Relaxed structures: CaInB2O6

In CaInB2O6, one In atom in 4 was replaced by Si, Zn or Ga. All runs used one cell of 40 atoms, in which the atoms and the lattice relaxed.

CaInB2O6 (R-3), relaxed in HISS:
{"group": "R-3", "cell": {"a": 4.892, "c": 16.536}, "sites": [["B", "6c", 0, 0, 0.2418], ["Ca", "3a", 0, 0, 0], ["In", "3b", 0, 0, 0.5], ["O", "18f", 0.0167, 0.2856, 0.2434]]}

Si substituting for In in CaInB2O6 (R-3), 1 in 4, relaxed in r2SCAN:
{"group": "R-3", "cell": {"a": 9.678, "c": 16.298}, "sites": [["B", "6c", 0, 0, 0.243], ["B", "18f", 0.0169, 0.5102, 0.2378], ["Ca", "3a", 0, 0, 0], ["Ca", "9e", 0, 0.5, 0], ["In", "9d", 0, 0.5, 0.5], ["O", "18f", 0.002, 0.3596, 0.7568], ["O", "18f", 0.0057, 0.8623, 0.7558], ["O", "18f", 0.0279, 0.1648, 0.5647], ["O", "18f", 0.0301, 0.8132, 0.0861], ["Si", "3b", 0, 0, 0.5]]}

Si substituting for In in CaInB2O6 (R-3), 1 in 4, relaxed in PBEsol:
{"group": "R-3", "cell": {"a": 9.672, "c": 16.244}, "sites": [["B", "6c", 0, 0, 0.2429], ["B", "18f", 0.0167, 0.5099, 0.2377], ["Ca", "3a", 0, 0, 0], ["Ca", "9e", 0, 0.5, 0], ["In", "9d", 0, 0.5, 0.5], ["O", "18f", 0.0011, 0.3587, 0.7566], ["O", "18f", 0.0047, 0.8612, 0.7557], ["O", "18f", 0.0266, 0.1649, 0.565], ["O", "18f", 0.0299, 0.8144, 0.0859], ["Si", "3b", 0, 0, 0.5]]}

Si substituting for In in CaInB2O6 (R-3), 1 in 4, relaxed in r2SCAN+SOC:
{"group": "R-3", "cell": {"a": 9.679, "c": 16.294}, "sites": [["B", "6c", 0, 0, 0.2431], ["B", "18f", 0.0169, 0.5101, 0.2378], ["Ca", "3a", 0, 0, 0], ["Ca", "9e", 0, 0.5, 0], ["In", "9d", 0, 0.5, 0.5], ["O", "18f", 0.002, 0.3597, 0.7568], ["O", "18f", 0.0059, 0.8624, 0.7557], ["O", "18f", 0.0278, 0.1648, 0.5647], ["O", "18f", 0.03, 0.8131, 0.0861], ["Si", "3b", 0, 0, 0.5]]}

Si substituting for In in CaInB2O6 (R-3), 1 in 4, relaxed in HISS:
{"group": "R-3", "cell": {"a": 9.635, "c": 16.285}, "sites": [["B", "6c", 0, 0, 0.2421], ["B", "18f", 0.017, 0.5104, 0.2371], ["Ca", "3a", 0, 0, 0], ["Ca", "9e", 0, 0.5, 0], ["In", "9d", 0, 0.5, 0.5], ["O", "18f", 0.0034, 0.3605, 0.7569], ["O", "18f", 0.0049, 0.8623, 0.7568], ["O", "18f", 0.0289, 0.165, 0.5643], ["O", "18f", 0.0301, 0.8131, 0.0875], ["Si", "3b", 0, 0, 0.5]]}

Si substituting for In in CaInB2O6 (R-3), 1 in 4, relaxed in HSE06:
{"group": "R-3", "cell": {"a": 9.669, "c": 16.407}, "sites": [["B", "6c", 0, 0, 0.2424], ["B", "18f", 0.0168, 0.5106, 0.2371], ["Ca", "3a", 0, 0, 0], ["Ca", "9e", 0, 0.5, 0], ["In", "9d", 0, 0.5, 0.5], ["O", "18f", 0.0028, 0.3598, 0.7567], ["O", "18f", 0.0049, 0.8622, 0.7563], ["O", "18f", 0.029, 0.1652, 0.5643], ["O", "18f", 0.0305, 0.8135, 0.0872], ["Si", "3b", 0, 0, 0.5]]}

Zn substituting for In in CaInB2O6 (R-3), 1 in 4, relaxed in r2SCAN:
{"group": "R-3", "cell": {"a": 9.77, "c": 16.493}, "sites": [["B", "6c", 0, 0, 0.2428], ["B", "18f", 0.0062, 0.5045, 0.2409], ["Ca", "3a", 0, 0, 0], ["Ca", "9e", 0, 0.5, 0], ["In", "9d", 0, 0.5, 0.5], ["O", "18f", 0.0048, 0.3619, 0.7564], ["O", "18f", 0.0077, 0.8643, 0.7559], ["O", "18f", 0.0263, 0.8214, 0.0877], ["O", "18f", 0.0289, 0.184, 0.573], ["Zn", "3b", 0, 0, 0.5]]}

Zn substituting for In in CaInB2O6 (R-3), 1 in 4, relaxed in PBEsol:
{"group": "R-3", "cell": {"a": 9.759, "c": 16.441}, "sites": [["B", "6c", 0, 0, 0.2427], ["B", "18f", 0.0063, 0.5044, 0.2407], ["Ca", "3a", 0, 0, 0], ["Ca", "9e", 0, 0.5, 0], ["In", "9d", 0, 0.5, 0.5], ["O", "18f", 0.0041, 0.3609, 0.7562], ["O", "18f", 0.0066, 0.8631, 0.7558], ["O", "18f", 0.0261, 0.8224, 0.0876], ["O", "18f", 0.0278, 0.1837, 0.5731], ["Zn", "3b", 0, 0, 0.5]]}

Zn substituting for In in CaInB2O6 (R-3), 1 in 4, relaxed in r2SCAN+SOC:
{"group": "R-3", "cell": {"a": 9.77, "c": 16.491}, "sites": [["B", "6c", 0, 0, 0.2428], ["B", "18f", 0.0062, 0.5045, 0.2409], ["Ca", "3a", 0, 0, 0], ["Ca", "9e", 0, 0.5, 0], ["In", "9d", 0, 0.5, 0.5], ["O", "18f", 0.0049, 0.3619, 0.7564], ["O", "18f", 0.0077, 0.8643, 0.7559], ["O", "18f", 0.0262, 0.8214, 0.0877], ["O", "18f", 0.029, 0.184, 0.5732], ["Zn", "3b", 0, 0, 0.5]]}

Zn substituting for In in CaInB2O6 (R-3), 1 in 4, relaxed in HISS:
{"group": "R-3", "cell": {"a": 9.729, "c": 16.46}, "sites": [["B", "6c", 0, 0, 0.2423], ["B", "18f", 0.0067, 0.5068, 0.24], ["Ca", "3a", 0, 0, 0], ["Ca", "9e", 0, 0.5, 0], ["In", "9d", 0, 0.5, 0.5], ["O", "18f", 0.0036, 0.3604, 0.7577], ["O", "18f", 0.0089, 0.865, 0.7565], ["O", "18f", 0.0275, 0.8185, 0.087], ["O", "18f", 0.029, 0.1835, 0.5713], ["Zn", "3b", 0, 0, 0.5]]}

Zn substituting for In in CaInB2O6 (R-3), 1 in 4, relaxed in HSE06:
{"group": "R-3", "cell": {"a": 9.772, "c": 16.611}, "sites": [["B", "6c", 0, 0, 0.2424], ["B", "18f", 0.0054, 0.5047, 0.2406], ["Ca", "3a", 0, 0, 0], ["Ca", "9e", 0, 0.5, 0], ["In", "9d", 0, 0.5, 0.5], ["O", "18f", 0.0044, 0.3618, 0.7569], ["O", "18f", 0.0085, 0.8649, 0.7562], ["O", "18f", 0.0265, 0.821, 0.0878], ["O", "18f", 0.0295, 0.1853, 0.5728], ["Zn", "3b", 0, 0, 0.5]]}

Ga substituting for In in CaInB2O6 (R-3), 1 in 4, relaxed in r2SCAN:
{"group": "R-3", "cell": {"a": 9.75, "c": 16.43}, "sites": [["B", "6c", 0, 0, 0.2429], ["B", "18f", 0.0082, 0.5042, 0.2403], ["Ca", "3a", 0, 0, 0], ["Ca", "9e", 0, 0.5, 0], ["Ga", "3b", 0, 0, 0.5], ["In", "9d", 0, 0.5, 0.5], ["O", "18f", 0.0053, 0.3629, 0.756], ["O", "18f", 0.0072, 0.8638, 0.7557], ["O", "18f", 0.0265, 0.8206, 0.0881], ["O", "18f", 0.029, 0.179, 0.5716]]}

Ga substituting for In in CaInB2O6 (R-3), 1 in 4, relaxed in PBEsol:
{"group": "R-3", "cell": {"a": 9.743, "c": 16.38}, "sites": [["B", "6c", 0, 0, 0.2428], ["B", "18f", 0.008, 0.504, 0.2402], ["Ca", "3a", 0, 0, 0], ["Ca", "9e", 0, 0.5, 0], ["Ga", "3b", 0, 0, 0.5], ["In", "9d", 0, 0.5, 0.5], ["O", "18f", 0.0043, 0.3619, 0.7558], ["O", "18f", 0.0062, 0.8627, 0.7556], ["O", "18f", 0.0263, 0.8217, 0.0879], ["O", "18f", 0.0278, 0.179, 0.5719]]}

Ga substituting for In in CaInB2O6 (R-3), 1 in 4, relaxed in r2SCAN+SOC:
{"group": "R-3", "cell": {"a": 9.751, "c": 16.427}, "sites": [["B", "6c", 0, 0, 0.2429], ["B", "18f", 0.0081, 0.5042, 0.2404], ["Ca", "3a", 0, 0, 0], ["Ca", "9e", 0, 0.5, 0], ["Ga", "3b", 0, 0, 0.5], ["In", "9d", 0, 0.5, 0.5], ["O", "18f", 0.0053, 0.363, 0.7559], ["O", "18f", 0.0073, 0.8638, 0.7557], ["O", "18f", 0.0264, 0.8205, 0.0881], ["O", "18f", 0.0291, 0.1789, 0.5716]]}

Ga substituting for In in CaInB2O6 (R-3), 1 in 4, relaxed in HISS:
{"group": "R-3", "cell": {"a": 9.708, "c": 16.418}, "sites": [["B", "6c", 0, 0, 0.2423], ["B", "18f", 0.008, 0.5041, 0.2397], ["Ca", "3a", 0, 0, 0], ["Ca", "9e", 0, 0.5, 0], ["Ga", "3b", 0, 0, 0.5], ["In", "9d", 0, 0.5, 0.5], ["O", "18f", 0.0057, 0.3635, 0.7567], ["O", "18f", 0.0078, 0.8644, 0.7564], ["O", "18f", 0.0266, 0.8205, 0.089], ["O", "18f", 0.0298, 0.1793, 0.5712]]}

Ga substituting for In in CaInB2O6 (R-3), 1 in 4, relaxed in HSE06:
{"group": "R-3", "cell": {"a": 9.745, "c": 16.544}, "sites": [["B", "6c", 0, 0, 0.2424], ["B", "18f", 0.0078, 0.5042, 0.2398], ["Ca", "3a", 0, 0, 0], ["Ca", "9e", 0, 0.5, 0], ["Ga", "3b", 0, 0, 0.5], ["In", "9d", 0, 0.5, 0.5], ["O", "18f", 0.0055, 0.3632, 0.7563], ["O", "18f", 0.0074, 0.8641, 0.7561], ["O", "18f", 0.0267, 0.8209, 0.0887], ["O", "18f", 0.0297, 0.1796, 0.5714]]}
